Relaxed structures: RbK2SbBr6

In RbK2SbBr6, one Br atom in 18 (site 2 of 2) was replaced by O, Te or I. All runs used one cell of 30 atoms, in which the atoms and the lattice relaxed.

RbK2SbBr6 (R3), relaxed in PBEsol:
{"group": "R3", "cell": {"a": 8.068, "c": 20.756}, "sites": [["Br", "9b", 0.0032, 0.7313, 0.5946], ["Br", "9b", 0.0561, 0.3514, 0.1054], ["K", "3a", 0, 0, 0.2033], ["K", "3a", 0, 0, 0.7176], ["Rb", "3a", 0, 0, 0.9992], ["Sb", "3a", 0, 0, 0.5113]]}

O substituting for Br (site 2 of 2) in RbK2SbBr6 (R3), 1 in 18, spin-polarized, relaxed in PBEsol:
30
Lattice="4.1247 -6.9234 -0.1545 4.0541 6.8856 0.4004 0.6616 0.8603 20.3516" pbc="T T T"
Rb 0.048 0.045 0.103
Br 5.283 -4.128 1.395
Br 1.975 -2.318 1.396
Br 5.179 -0.403 1.573
K 4.032 2.272 2.891
Sb 4.09 -2.373 3.167
Br 6.433 -2.683 4.799
Br 3.049 -0.303 4.839
Br 6.668 2.477 4.919
K 8.083 -0.197 6.071
Rb 4.068 2.135 7.038
Br 5.158 -5.156 7.952
Br 4.798 4.806 8.837
K 3.896 -2.41 8.892
Br 5.887 0.107 8.902
Sb 8.179 -0.062 10.463
Br 2.576 -0.244 11.158
Br 3.635 -4.578 11.385
O 7.434 -1.21 11.728
K 4.901 3.875 12.802
Rb 5.174 -1.126 13.199
Br 2.226 -1.642 15.062
Br 5.884 1.456 15.22
Br 2.716 3.591 15.233
K 0.782 1.103 16.128
Sb 4.897 3.347 16.977
Br 3.325 1.426 18.342
Br 3.904 5.507 18.535
Br 7.202 2.918 18.557
K 4.853 -1.33 19.153

Te substituting for Br (site 2 of 2) in RbK2SbBr6 (R3), 1 in 18, spin-polarized, relaxed in PBEsol:
30
Lattice="3.9474 -6.9751 -0.1056 4.1277 7.0778 0.0073 -0.2632 0.1649 20.0242" pbc="T T T"
Br 5.024 -4.26 1.342
Br 5.188 -0.37 1.349
Br 1.758 -2.19 1.367
K 4.103 2.442 2.56
Sb 4.01 -2.267 3.061
Br 6.421 -2.389 4.499
Br 2.673 -4.247 4.574
Br 2.998 -0.118 4.557
K 0.045 -0.001 6.195
Rb 4.092 2.366 6.59
Br 1.495 1.907 8.46
Br 4.859 4.841 8.599
Br 5.63 0.269 8.676
K 3.864 -2.436 9.336
Sb -0.034 -0.035 10.376
K 3.978 2.248 11.014
Br 3.181 -4.708 11.591
Br 2.309 -0.529 11.727
Te 6.394 -1.574 11.901
Br 4.879 0.931 14.229
Br 4.623 4.491 14.169
Br 1.66 2.466 14.258
Rb 3.646 -2.008 14.911
K 7.769 0.359 15.311
Sb 3.716 2.614 15.933
Br 6.4 -1.98 17.205
Br 6.438 2.688 17.249
Br 2.421 0.352 17.316
K 3.735 -2.096 19.028
Rb 7.745 0.34 19.527

I substituting for Br (site 2 of 2) in RbK2SbBr6 (R3), 1 in 18, relaxed in PBEsol:
30
Lattice="3.9901 -6.9714 0.0341 4.1172 7.0447 -0.0624 -0.0741 -0.1454 20.8124" pbc="T T T"
Rb 8.061 0.058 0.022
Br 5.085 -4.225 1.513
Br 1.828 -2.314 1.506
Br 5.128 -0.449 1.481
K 4.079 2.375 2.66
Sb 4.017 -2.309 3.229
Br 6.416 -2.54 4.723
Br 3.073 -0.078 4.703
Br 2.575 -4.23 4.754
K 3.985 -6.976 5.849
Rb 4.075 2.373 6.907
Br 1.124 1.898 8.322
Br 1.082 -1.885 8.353
Br 5.935 0.054 8.371
K 4.024 -2.296 9.555
Sb 0.039 0.025 10.086
Br 3.01 -4.745 11.588
Br 2.417 -0.29 11.612
I 6.709 -1.89 11.817
K 4.147 2.103 12.877
Rb 3.856 -2.46 13.948
Br 1.803 2.196 15.364
Br 5.109 4.046 15.412
Br 5.041 0.244 15.455
K 4.047 6.889 16.557
Sb 3.954 2.192 17.135
Br 6.355 1.964 18.634
Br 3.01 4.426 18.595
Br 2.512 0.279 18.663
K 3.93 -2.477 19.766
